Relaxed structures: MgYNiCu

In MgYNiCu, one Mg atom in 8 was replaced by Cd or In. All runs used one cell of 32 atoms, in which the atoms and the lattice relaxed.

MgYNiCu (F-43m), relaxed in SOGGA (VASP):
{"group": "F-43m", "cell": {"a": 6.465}, "sites": [["Cu", "4c", 0.25, 0.25, 0.25], ["Mg", "4b", 0, 0, 0.5], ["Ni", "4d", 0.25, 0.25, 0.75], ["Y", "4a", 0, 0, 0]]}

MgYNiCu (F-43m), relaxed in HSE12s (our DFT code):
{"group": "F-43m", "cell": {"a": 6.585}, "sites": [["Cu", "4c", 0.25, 0.25, 0.25], ["Mg", "4b", 0, 0, 0.5], ["Ni", "4d", 0.25, 0.25, 0.75], ["Y", "4a", 0, 0, 0]]}

MgYNiCu (F-43m), relaxed in HSE06 (our DFT code):
{"group": "F-43m", "cell": {"a": 6.572}, "sites": [["Cu", "4c", 0.25, 0.25, 0.25], ["Mg", "4b", 0, 0, 0.5], ["Ni", "4d", 0.25, 0.25, 0.75], ["Y", "4a", 0, 0, 0]]}

Cd substituting for Mg in MgYNiCu (F-43m), 1 in 8, relaxed in r2SCAN (our DFT code):
{"group": "F-43m", "cell": {"a": 13.058}, "sites": [["Cd", "4d", 0.25, 0.25, 0.75], ["Cu", "16e", 0.1237, 0.1237, 0.8762], ["Cu", "16e", 0.1252, 0.1252, 0.3748], ["Mg", "4c", 0.25, 0.25, 0.25], ["Mg", "24f", 0, 0, 0.2502], ["Ni", "16e", 0.1236, 0.1236, 0.6236], ["Ni", "16e", 0.1251, 0.1251, 0.1251], ["Y", "4a", 0, 0, 0], ["Y", "4b", 0, 0, 0.5], ["Y", "24g", 0.0011, 0.25, 0.75]]}

Cd substituting for Mg in MgYNiCu (F-43m), 1 in 8, relaxed in PBEsol (our DFT code):
{"group": "F-43m", "cell": {"a": 12.953}, "sites": [["Cd", "4d", 0.25, 0.25, 0.75], ["Cu", "16e", 0.124, 0.124, 0.876], ["Cu", "16e", 0.1252, 0.1252, 0.3748], ["Mg", "4c", 0.25, 0.25, 0.25], ["Mg", "24f", 0, 0, 0.2502], ["Ni", "16e", 0.1238, 0.1238, 0.6238], ["Ni", "16e", 0.1251, 0.1251, 0.1251], ["Y", "4a", 0, 0, 0], ["Y", "4b", 0, 0, 0.5], ["Y", "24g", 0.0011, 0.25, 0.75]]}

Cd substituting for Mg in MgYNiCu (F-43m), 1 in 8, relaxed in SOGGA (VASP):
{"group": "F-43m", "cell": {"a": 12.926}, "sites": [["Cd", "4d", 0.25, 0.25, 0.75], ["Cu", "16e", 0.1242, 0.1242, 0.8758], ["Cu", "16e", 0.1251, 0.1251, 0.3749], ["Mg", "4c", 0.25, 0.25, 0.25], ["Mg", "24f", 0, 0, 0.2501], ["Ni", "16e", 0.124, 0.124, 0.624], ["Ni", "16e", 0.1251, 0.1251, 0.1251], ["Y", "4a", 0, 0, 0], ["Y", "4b", 0, 0, 0.5], ["Y", "24g", 0.001, 0.25, 0.75]]}

Cd substituting for Mg in MgYNiCu (F-43m), 1 in 8, relaxed in r2SCAN+rVV10 (our DFT code):
{"group": "F-43m", "cell": {"a": 13.005}, "sites": [["Cd", "4d", 0.25, 0.25, 0.75], ["Cu", "16e", 0.1239, 0.1239, 0.8761], ["Cu", "16e", 0.1252, 0.1252, 0.3748], ["Mg", "4c", 0.25, 0.25, 0.25], ["Mg", "24f", 0, 0, 0.2502], ["Ni", "16e", 0.1237, 0.1237, 0.6237], ["Ni", "16e", 0.1251, 0.1251, 0.1251], ["Y", "4a", 0, 0, 0], ["Y", "4b", 0, 0, 0.5], ["Y", "24g", 0.001, 0.25, 0.75]]}

Cd substituting for Mg in MgYNiCu (F-43m), 1 in 8, relaxed in HSE12s (our DFT code):
{"group": "F-43m", "cell": {"a": 13.173}, "sites": [["Cd", "4d", 0.25, 0.25, 0.75], ["Cu", "16e", 0.1237, 0.1237, 0.8763], ["Cu", "16e", 0.1251, 0.1251, 0.3749], ["Mg", "4c", 0.25, 0.25, 0.25], ["Mg", "24f", 0, 0, 0.2502], ["Ni", "16e", 0.1231, 0.1231, 0.6231], ["Ni", "16e", 0.1251, 0.1251, 0.1251], ["Y", "4a", 0, 0, 0], ["Y", "4b", 0, 0, 0.5], ["Y", "24g", 0.0012, 0.25, 0.75]]}

Cd substituting for Mg in MgYNiCu (F-43m), 1 in 8, relaxed in HSE06 (our DFT code):
{"group": "F-43m", "cell": {"a": 13.147}, "sites": [["Cd", "4d", 0.25, 0.25, 0.75], ["Cu", "16e", 0.1237, 0.1237, 0.8763], ["Cu", "16e", 0.1251, 0.1251, 0.3749], ["Mg", "4c", 0.25, 0.25, 0.25], ["Mg", "24f", 0, 0, 0.2502], ["Ni", "16e", 0.1232, 0.1232, 0.6232], ["Ni", "16e", 0.1251, 0.1251, 0.1251], ["Y", "4a", 0, 0, 0], ["Y", "4b", 0, 0, 0.5], ["Y", "24g", 0.0012, 0.25, 0.75]]}

In substituting for Mg in MgYNiCu (F-43m), 1 in 8, relaxed in r2SCAN (our DFT code):
{"group": "F-43m", "cell": {"a": 13.063}, "sites": [["Cu", "16e", 0.1243, 0.1243, 0.8757], ["Cu", "16e", 0.1248, 0.1248, 0.3752], ["In", "4d", 0.25, 0.25, 0.75], ["Mg", "4c", 0.25, 0.25, 0.25], ["Mg", "24f", 0, 0, 0.2503], ["Ni", "16e", 0.1249, 0.1249, 0.1249], ["Ni", "16e", 0.1251, 0.1251, 0.6251], ["Y", "4a", 0, 0, 0], ["Y", "4b", 0, 0, 0.5], ["Y", "24g", 0.0001, 0.25, 0.75]]}

In substituting for Mg in MgYNiCu (F-43m), 1 in 8, relaxed in PBEsol (our DFT code):
{"group": "F-43m", "cell": {"a": 12.959}, "sites": [["Cu", "16e", 0.1242, 0.1242, 0.8758], ["Cu", "16e", 0.1247, 0.1247, 0.3753], ["In", "4d", 0.25, 0.25, 0.75], ["Mg", "4c", 0.25, 0.25, 0.25], ["Mg", "24f", 0, 0, 0.2503], ["Ni", "16e", 0.1248, 0.1248, 0.1248], ["Ni", "16e", 0.1251, 0.1251, 0.6251], ["Y", "4a", 0, 0, 0], ["Y", "4b", 0, 0, 0.5], ["Y", "24g", 0.0001, 0.25, 0.75]]}

In substituting for Mg in MgYNiCu (F-43m), 1 in 8, relaxed in SOGGA (VASP):
{"group": "F-43m", "cell": {"a": 12.929}, "sites": [["Cu", "16e", 0.1245, 0.1245, 0.8755], ["Cu", "16e", 0.1247, 0.1247, 0.3753], ["In", "4d", 0.25, 0.25, 0.75], ["Mg", "4c", 0.25, 0.25, 0.25], ["Mg", "24f", 0, 0, 0.2503], ["Ni", "16e", 0.1248, 0.1248, 0.1248], ["Ni", "16e", 0.1253, 0.1253, 0.6253], ["Y", "4a", 0, 0, 0], ["Y", "4b", 0, 0, 0.5], ["Y", "24g", 0.0001, 0.25, 0.75]]}

In substituting for Mg in MgYNiCu (F-43m), 1 in 8, relaxed in r2SCAN+rVV10 (our DFT code):
{"group": "F-43m", "cell": {"a": 13.01}, "sites": [["Cu", "16e", 0.1243, 0.1243, 0.8757], ["Cu", "16e", 0.1248, 0.1248, 0.3752], ["In", "4d", 0.25, 0.25, 0.75], ["Mg", "4c", 0.25, 0.25, 0.25], ["Mg", "24f", 0, 0, 0.2503], ["Ni", "16e", 0.1248, 0.1248, 0.1248], ["Ni", "16e", 0.125, 0.125, 0.625], ["Y", "4a", 0, 0, 0], ["Y", "4b", 0, 0, 0.5], ["Y", "24g", 0.0001, 0.25, 0.75]]}

In substituting for Mg in MgYNiCu (F-43m), 1 in 8, relaxed in HSE12s (our DFT code):
{"group": "F-43m", "cell": {"a": 13.172}, "sites": [["Cu", "16e", 0.1245, 0.1245, 0.8755], ["Cu", "16e", 0.1247, 0.1247, 0.3753], ["In", "4d", 0.25, 0.25, 0.75], ["Mg", "4c", 0.25, 0.25, 0.25], ["Mg", "24f", 0, 0, 0.2505], ["Ni", "16e", 0.1248, 0.1248, 0.1248], ["Ni", "16e", 0.1252, 0.1252, 0.6252], ["Y", "4a", 0, 0, 0], ["Y", "4b", 0, 0, 0.5], ["Y", "24g", 0.0006, 0.25, 0.75]]}

In substituting for Mg in MgYNiCu (F-43m), 1 in 8, relaxed in HSE06 (our DFT code):
{"group": "F-43m", "cell": {"a": 13.147}, "sites": [["Cu", "16e", 0.1244, 0.1244, 0.8756], ["Cu", "16e", 0.1247, 0.1247, 0.3753], ["In", "4d", 0.25, 0.25, 0.75], ["Mg", "4c", 0.25, 0.25, 0.25], ["Mg", "24f", 0, 0, 0.2505], ["Ni", "16e", 0.1249, 0.1249, 0.1249], ["Ni", "16e", 0.1252, 0.1252, 0.6252], ["Y", "4a", 0, 0, 0], ["Y", "4b", 0, 0, 0.5], ["Y", "24g", 0.0005, 0.25, 0.75]]}
